Relaxed structures: InAlGa2O6

A uniaxial stress strained InAlGa2O6 along [1-100]. Positive strain is tensile. Indices refer to the conventional cell of the ordered crystal (R3). The atoms and the rest of the lattice relaxed, so that the only stress is the imposed one.

InAlGa2O6 (R3), +1% uniaxial strain along [1-100], relaxed in PBE (VASP):
10
Lattice="-1.5023 -4.6036 -2.5619 2.9835 -4.5937 -0.0056 -1.5022 -4.5974 2.5506" pbc="T T T"
O 0.147 -5.815 -1.933
O -1.543 -8.001 -0.932
O 1.561 -8.001 -0.861
Al -0.022 -11.708 -0.014
Ga -0.006 -8.813 -0.014
In -0.014 -4.99 -0.002
Ga 0.003 -2.037 0.003
O -1.781 -5.811 0.823
O 1.603 -5.805 1.087
O -0.054 -7.994 1.758

InAlGa2O6 (R3), +2% uniaxial strain along [1-100], relaxed in PBE (VASP):
10
Lattice="-1.5259 -4.6015 -2.5568 3.0046 -4.58 -0.0108 -1.5253 -4.5891 2.5341" pbc="T T T"
O 0.138 -5.81 -1.93
O -1.572 -7.99 -0.941
O 1.561 -7.991 -0.869
Al -0.049 -11.689 -0.027
Ga -0.014 -8.795 -0.028
In -0.03 -4.983 -0.003
Ga 0.007 -2.029 0.007
O -1.812 -5.803 0.812
O 1.606 -5.788 1.074
O -0.069 -7.975 1.738

InAlGa2O6 (R3), +3% uniaxial strain along [1-100], relaxed in PBE (VASP):
10
Lattice="-1.5506 -4.6008 -2.5516 3.0247 -4.5668 -0.0156 -1.549 -4.5824 2.5175" pbc="T T T"
O 0.127 -5.807 -1.927
O -1.602 -7.982 -0.95
O 1.558 -7.984 -0.878
Al -0.078 -11.672 -0.04
Ga -0.024 -8.779 -0.042
In -0.047 -4.977 -0.003
Ga 0.011 -2.021 0.011
O -1.843 -5.798 0.801
O 1.607 -5.773 1.062
O -0.085 -7.957 1.718

InAlGa2O6 (R3), +3% uniaxial strain along [1-100], other dimensions held, relaxed in PBE (VASP):
10
Lattice="-1.5249 -4.6084 -2.5642 3.0497 -4.6084 0 -1.5249 -4.6084 2.5642" pbc="T T T"
O 0.161 -5.832 -1.926
O -1.558 -8.013 -0.933
O 1.603 -8.027 -0.858
Al -0.01 -11.732 0.003
Ga 0.016 -8.823 -0.01
In -0.013 -5 0.011
Ga 0.011 -2.031 0.013
O -1.805 -5.829 0.834
O 1.636 -5.822 1.1
O -0.042 -8.016 1.767
